Relaxed structures: PtPdSi2

In PtPdSi2, every Pd atom was replaced by Co, Ir or Au. Each began in the structure of PtPdSi2, and the atoms and the lattice relaxed within its symmetry.

PtCoSi2 (P21/m), held on the lattice of PtPdSi2, relaxed in PBE (VASP):
{"group": "P2_1/m", "cell": {"a": 5.621, "b": 3.575, "c": 6.059, "beta": 90.16}, "sites": [["Co", "2e", 0.4959, 0.25, 0.7016], ["Pt", "2e", 0.0093, 0.75, 0.2063], ["Si", "2e", 0.2118, 0.25, 0.4205], ["Si", "2e", 0.3383, 0.75, 0.9213]]}
